Relaxed structures: Pb7S2Se2Te3

In Pb7S2Se2Te3, every Pb atom was replaced by Zn, Cd or Sn. Each began in the structure of Pb7S2Se2Te3, and the atoms and the lattice relaxed within its symmetry.

Pb7S2Se2Te3 (C2/m), relaxed in PBEsol (VASP):
{"group": "C2/m", "cell": {"a": 19.161, "b": 4.367, "c": 10.699, "beta": 111.91}, "sites": [["Pb", "2a", 0, 0, 0], ["Pb", "4i", 0.0714, 0.5, 0.7352], ["Pb", "4i", 0.1405, 0, 0.4162], ["Pb", "4i", 0.2107, 0.5, 0.1219], ["S", "4i", 0.1394, 0, 0.9291], ["Se", "4i", 0.0758, 0.5, 0.2057], ["Te", "2c", 0, 0, 0.5], ["Te", "4i", 0.2113, 0.5, 0.6487]]}

Zn7S2Se2Te3 (C2/m), unstable to distortion according to a learned potential, relaxed in PBEsol (VASP):
{"group": "C2/m", "cell": {"a": 16.891, "b": 3.71, "c": 9.515, "beta": 112.53}, "sites": [["S", "4i", 0.1476, 0, 0.9403], ["Se", "4i", 0.0586, 0.5, 0.2011], ["Te", "2c", 0, 0, 0.5], ["Te", "4i", 0.2179, 0.5, 0.6504], ["Zn", "2a", 0, 0, 0], ["Zn", "4i", 0.0755, 0.5, 0.7444], ["Zn", "4i", 0.1351, 0, 0.4043], ["Zn", "4i", 0.2198, 0.5, 0.1139]]}

Cd7S2Se2Te3 (C2/m), unstable to distortion according to a learned potential, relaxed in PBEsol (VASP):
{"group": "C2/m", "cell": {"a": 17.81, "b": 3.981, "c": 10.076, "beta": 112.06}, "sites": [["Cd", "2a", 0, 0, 0], ["Cd", "4i", 0.0741, 0.5, 0.7402], ["Cd", "4i", 0.1377, 0, 0.4104], ["Cd", "4i", 0.2123, 0.5, 0.1194], ["S", "4i", 0.1454, 0, 0.936], ["Se", "4i", 0.0648, 0.5, 0.2021], ["Te", "2c", 0, 0, 0.5], ["Te", "4i", 0.2158, 0.5, 0.6504]]}

Sn7S2Se2Te3 (C2/m), held on the lattice of Pb7S2Se2Te3, relaxed in r2SCAN (VASP):
{"group": "C2/m", "cell": {"a": 19.465, "b": 4.423, "c": 10.828, "beta": 111.82}, "sites": [["S", "4i", 0.131, 0, 0.9301], ["Se", "4i", 0.0755, 0.5, 0.2051], ["Sn", "2a", 0, 0, 0], ["Sn", "4i", 0.0749, 0.5, 0.7324], ["Sn", "4i", 0.1435, 0, 0.4281], ["Sn", "4i", 0.1919, 0.5, 0.1119], ["Te", "2c", 0, 0, 0.5], ["Te", "4i", 0.2124, 0.5, 0.6496]]}

Sn7S2Se2Te3 (C2/m), held on the lattice of Pb7S2Se2Te3, relaxed in PBEsol (VASP):
{"group": "C2/m", "cell": {"a": 19.162, "b": 4.368, "c": 10.697, "beta": 111.92}, "sites": [["S", "4i", 0.1342, 0, 0.9295], ["Se", "4i", 0.0758, 0.5, 0.2071], ["Sn", "2a", 0, 0, 0], ["Sn", "4i", 0.0739, 0.5, 0.7355], ["Sn", "4i", 0.1416, 0, 0.4218], ["Sn", "4i", 0.2002, 0.5, 0.1172], ["Te", "2c", 0, 0, 0.5], ["Te", "4i", 0.2129, 0.5, 0.6512]]}
